Computed properties of Cd5Hg3Se6Te2 (R3m)

Cd5Hg3Se6Te2 was modelled from Cd5Zn3Se6Te2 (R3m; itself made from CdSe by substitution) by replacing Zn by Hg.

Our DFT code relaxed the cell in r2SCAN, with our DFT code's soft PAW datasets, plane waves to 500 eV, Gaussian smearing of 0.02 eV. That geometry also served for the hybrid HSE06 (our DFT code). A copy was also relaxed with PBEsol (our DFT code).

Computing times, on virtual CPUs of a shared AMD EPYC server
Method | k-points | One run
r2SCAN (our DFT code) | 7×7×7 | 2.8 min on 4 CPUs
r2SCAN (VASP) | 7×7×7 | not given
PBEsol (our DFT code) | 7×7×7 | 3.1 min on 2 CPUs
r2SCAN+D3(BJ) (our DFT code) | 7×7×7 | 2.7 min on 2 CPUs
HSE06 (our DFT code) | 4×4×4 | 65 s on 12 CPUs
CAM-B3LYP (our DFT code) | 4×4×4 | 2.1 min on 12 CPUs
One run is the wall time to compute the 16-atom cell from scratch, at fixed geometry with those k-points, plus any analysis of its bands, orbitals and charges, which differs between methods.

Spin-orbit coupling is left out of the properties listed below, though the crystal holds Hg and Te.

Property | r2SCAN | HSE06 | PBEsol
Band gap (eV) | 0.00 | 0.17 | 0.00
Formation energy (eV/atom) | −0.514 | n/a | −0.379
Volume per atom (Å³) | 30.62 | n/a | 29.82

It has no band gap in r2SCAN. CAM-B3LYP typically makes a semiconductor's gap 2.5 eV too wide. The hybrid CAM-B3LYP in our DFT code disagrees on the band gap, giving 2.35 eV.

At 0 K, the machine-learned potential PET-MAD-S 1.6 finds no imaginary vibration in a supercell of 64 atoms.

The crystal is trigonal (R3m). Its primitive cell in POSCAR format:
Cd5Hg3Se6Te2
1.0
-2.2138 3.8344 0
2.2138 3.8344 0
-2.2138 -1.2781 -28.8597
Hg Se Cd Te
3 6 5 2
Direct
0.1286 0.7427 0.6141
0.2499 0.5002 0.2503
0.624 0.7521 0.1281
0.3405 0.3189 0.9784
0.472 0.0561 0.5841
0.8454 0.3092 0.4638
0.2188 0.5623 0.3435
0.593 0.8139 0.2209
0.9671 0.0659 0.0988
0.9977 0.0045 0.0068
0.3711 0.2579 0.8868
0.7498 0.5004 0.7506
0.5027 0.9946 0.4919
0.8762 0.2476 0.3714
0.7172 0.5655 0.8483
0.0959 0.8082 0.7123